Relaxed structures: In3AlP2As2

A uniaxial stress strained In3AlP2As2 along [001]. Positive strain is tensile. Indices refer to the conventional cell of the ordered crystal (Amm2). On the tetragonal axes of the simpler crystal in which Al and In aren't told apart, [001] is of the type <001>. The atoms and the rest of the lattice relaxed, so that the only stress is the imposed one.

In3AlP2As2 (Amm2), relaxed in HSE06 (our DFT code):
{"group": "Amm2", "cell": {"a": 4.159, "b": 8.348, "c": 11.796}, "sites": [["Al", "2b", 0.5, 0, 0.6293], ["As", "4e", 0.5, 0.2392, 0.5055], ["In", "2b", 0.5, 0, 0.1279], ["In", "4d", 0, 0.2491, 0.8709], ["P", "2a", 0, 0, 0.25], ["P", "2a", 0, 0, 0.7399]]}

In3AlP2As2 (Amm2), relaxed in optPBE-vdW (VASP):
{"group": "Amm2", "cell": {"a": 4.213, "b": 8.467, "c": 11.968}, "sites": [["Al", "2b", 0.5, 0, 0.6297], ["As", "4e", 0.5, 0.2384, 0.506], ["In", "2b", 0.5, 0, 0.1279], ["In", "4d", 0, 0.249, 0.8707], ["P", "2a", 0, 0, 0.25], ["P", "2a", 0, 0, 0.739]]}

In3AlP2As2 (Amm2), relaxed in r2SCAN+D3(BJ) (our DFT code):
{"group": "Amm2", "cell": {"a": 4.14, "b": 8.313, "c": 11.746}, "sites": [["Al", "2b", 0.5, 0, 0.6293], ["As", "4e", 0.5, 0.2388, 0.5057], ["In", "2b", 0.5, 0, 0.1277], ["In", "4d", 0, 0.2488, 0.871], ["P", "2a", 0, 0, 0.2501], ["P", "2a", 0, 0, 0.7395]]}

In3AlP2As2 (Amm2), +0.5% uniaxial strain along [001], relaxed in HSE06 (our DFT code):
{"group": "Amm2", "cell": {"a": 4.152, "b": 8.333, "c": 11.855}, "sites": [["Al", "2b", 0.5, 0, 0.6292], ["As", "4e", 0.5, 0.2393, 0.5055], ["In", "2b", 0.5, 0, 0.128], ["In", "4d", 0, 0.2491, 0.871], ["P", "2a", 0, 0, 0.2501], ["P", "2a", 0, 0, 0.7399]]}

In3AlP2As2 (Amm2), +0.5% uniaxial strain along [001], relaxed in PBEsol (our DFT code):
{"group": "Amm2", "cell": {"a": 4.139, "b": 8.306, "c": 11.811}, "sites": [["Al", "2b", 0.5, 0, 0.6297], ["As", "4e", 0.5, 0.2391, 0.5054], ["In", "2b", 0.5, 0, 0.1278], ["In", "4d", 0, 0.2489, 0.8709], ["P", "2a", 0, 0, 0.25], ["P", "2a", 0, 0, 0.74]]}

In3AlP2As2 (Amm2), +0.5% uniaxial strain along [001], relaxed in r2SCAN (our DFT code):
{"group": "Amm2", "cell": {"a": 4.152, "b": 8.336, "c": 11.86}, "sites": [["Al", "2b", 0.5, 0, 0.6291], ["As", "4e", 0.5, 0.239, 0.5056], ["In", "2b", 0.5, 0, 0.1278], ["In", "4d", 0, 0.2489, 0.871], ["P", "2a", 0, 0, 0.2501], ["P", "2a", 0, 0, 0.7396]]}

In3AlP2As2 (Amm2), +0.5% uniaxial strain along [001], relaxed in r2SCAN+D3(BJ) (our DFT code):
{"group": "Amm2", "cell": {"a": 4.133, "b": 8.299, "c": 11.805}, "sites": [["Al", "2b", 0.5, 0, 0.6292], ["As", "4e", 0.5, 0.2389, 0.5057], ["In", "2b", 0.5, 0, 0.1278], ["In", "4d", 0, 0.2487, 0.871], ["P", "2a", 0, 0, 0.2502], ["P", "2a", 0, 0, 0.7395]]}

In3AlP2As2 (Amm2), +1% uniaxial strain along [001], relaxed in HSE06 (our DFT code):
{"group": "Amm2", "cell": {"a": 4.145, "b": 8.319, "c": 11.914}, "sites": [["Al", "2b", 0.5, 0, 0.6291], ["As", "4e", 0.5, 0.2394, 0.5054], ["In", "2b", 0.5, 0, 0.128], ["In", "4d", 0, 0.249, 0.871], ["P", "2a", 0, 0, 0.2501], ["P", "2a", 0, 0, 0.7399]]}

In3AlP2As2 (Amm2), +1% uniaxial strain along [001], relaxed in PBEsol (our DFT code):
{"group": "Amm2", "cell": {"a": 4.132, "b": 8.292, "c": 11.87}, "sites": [["Al", "2b", 0.5, 0, 0.6296], ["As", "4e", 0.5, 0.2392, 0.5054], ["In", "2b", 0.5, 0, 0.1279], ["In", "4d", 0, 0.2489, 0.8709], ["P", "2a", 0, 0, 0.2501], ["P", "2a", 0, 0, 0.74]]}

In3AlP2As2 (Amm2), +1% uniaxial strain along [001], relaxed in r2SCAN (our DFT code):
{"group": "Amm2", "cell": {"a": 4.145, "b": 8.322, "c": 11.919}, "sites": [["Al", "2b", 0.5, 0, 0.629], ["As", "4e", 0.5, 0.2391, 0.5056], ["In", "2b", 0.5, 0, 0.1279], ["In", "4d", 0, 0.2489, 0.8711], ["P", "2a", 0, 0, 0.2502], ["P", "2a", 0, 0, 0.7396]]}

In3AlP2As2 (Amm2), +1% uniaxial strain along [001], relaxed in r2SCAN+D3(BJ) (our DFT code):
{"group": "Amm2", "cell": {"a": 4.126, "b": 8.284, "c": 11.863}, "sites": [["Al", "2b", 0.5, 0, 0.6291], ["As", "4e", 0.5, 0.239, 0.5056], ["In", "2b", 0.5, 0, 0.1278], ["In", "4d", 0, 0.2487, 0.871], ["P", "2a", 0, 0, 0.2503], ["P", "2a", 0, 0, 0.7395]]}

In3AlP2As2 (Amm2), +1.5% uniaxial strain along [001], relaxed in HSE06 (our DFT code):
{"group": "Amm2", "cell": {"a": 4.138, "b": 8.305, "c": 11.973}, "sites": [["Al", "2b", 0.5, 0, 0.6291], ["As", "4e", 0.5, 0.2394, 0.5054], ["In", "2b", 0.5, 0, 0.1281], ["In", "4d", 0, 0.249, 0.871], ["P", "2a", 0, 0, 0.2502], ["P", "2a", 0, 0, 0.7399]]}

In3AlP2As2 (Amm2), +1.5% uniaxial strain along [001], relaxed in PBEsol (our DFT code):
{"group": "Amm2", "cell": {"a": 4.125, "b": 8.277, "c": 11.929}, "sites": [["Al", "2b", 0.5, 0, 0.6295], ["As", "4e", 0.5, 0.2393, 0.5053], ["In", "2b", 0.5, 0, 0.1279], ["In", "4d", 0, 0.2489, 0.8709], ["P", "2a", 0, 0, 0.2501], ["P", "2a", 0, 0, 0.74]]}

In3AlP2As2 (Amm2), +1.5% uniaxial strain along [001], relaxed in r2SCAN (our DFT code):
{"group": "Amm2", "cell": {"a": 4.138, "b": 8.308, "c": 11.978}, "sites": [["Al", "2b", 0.5, 0, 0.6289], ["As", "4e", 0.5, 0.2392, 0.5056], ["In", "2b", 0.5, 0, 0.1279], ["In", "4d", 0, 0.2488, 0.8711], ["P", "2a", 0, 0, 0.2503], ["P", "2a", 0, 0, 0.7395]]}

In3AlP2As2 (Amm2), +1.5% uniaxial strain along [001], relaxed in optPBE-vdW (VASP):
{"group": "Amm2", "cell": {"a": 4.192, "b": 8.424, "c": 12.148}, "sites": [["Al", "2b", 0.5, 0, 0.6295], ["As", "4e", 0.5, 0.2385, 0.5059], ["In", "2b", 0.5, 0, 0.128], ["In", "4d", 0, 0.2489, 0.8708], ["P", "2a", 0, 0, 0.2502], ["P", "2a", 0, 0, 0.7389]]}

In3AlP2As2 (Amm2), +1.5% uniaxial strain along [001], relaxed in r2SCAN+D3(BJ) (our DFT code):
{"group": "Amm2", "cell": {"a": 4.119, "b": 8.27, "c": 11.922}, "sites": [["Al", "2b", 0.5, 0, 0.629], ["As", "4e", 0.5, 0.239, 0.5056], ["In", "2b", 0.5, 0, 0.1279], ["In", "4d", 0, 0.2486, 0.8711], ["P", "2a", 0, 0, 0.2503], ["P", "2a", 0, 0, 0.7395]]}

In3AlP2As2 (Amm2), +1.5% uniaxial strain along [001], other dimensions held, relaxed in HSE06 (our DFT code):
{"group": "Amm2", "cell": {"a": 4.159, "b": 8.348, "c": 11.973}, "sites": [["Al", "2b", 0.5, 0, 0.629], ["As", "4e", 0.5, 0.2395, 0.5054], ["In", "2b", 0.5, 0, 0.1281], ["In", "4d", 0, 0.2492, 0.871], ["P", "2a", 0, 0, 0.2501], ["P", "2a", 0, 0, 0.74]]}

In3AlP2As2 (Amm2), +1.5% uniaxial strain along [001], other dimensions held, relaxed in PBEsol (our DFT code):
{"group": "Amm2", "cell": {"a": 4.147, "b": 8.321, "c": 11.929}, "sites": [["Al", "2b", 0.5, 0, 0.6295], ["As", "4e", 0.5, 0.2393, 0.5053], ["In", "2b", 0.5, 0, 0.128], ["In", "4d", 0, 0.249, 0.8709], ["P", "2a", 0, 0, 0.2501], ["P", "2a", 0, 0, 0.7401]]}

In3AlP2As2 (Amm2), +1.5% uniaxial strain along [001], other dimensions held, relaxed in r2SCAN (our DFT code):
{"group": "Amm2", "cell": {"a": 4.159, "b": 8.351, "c": 11.978}, "sites": [["Al", "2b", 0.5, 0, 0.6289], ["As", "4e", 0.5, 0.2392, 0.5056], ["In", "2b", 0.5, 0, 0.128], ["In", "4d", 0, 0.249, 0.8711], ["P", "2a", 0, 0, 0.2502], ["P", "2a", 0, 0, 0.7396]]}

In3AlP2As2 (Amm2), +1.5% uniaxial strain along [001], other dimensions held, relaxed in r2SCAN+D3(BJ) (our DFT code):
{"group": "Amm2", "cell": {"a": 4.14, "b": 8.313, "c": 11.922}, "sites": [["Al", "2b", 0.5, 0, 0.629], ["As", "4e", 0.5, 0.2391, 0.5056], ["In", "2b", 0.5, 0, 0.1279], ["In", "4d", 0, 0.2488, 0.8711], ["P", "2a", 0, 0, 0.2502], ["P", "2a", 0, 0, 0.7396]]}
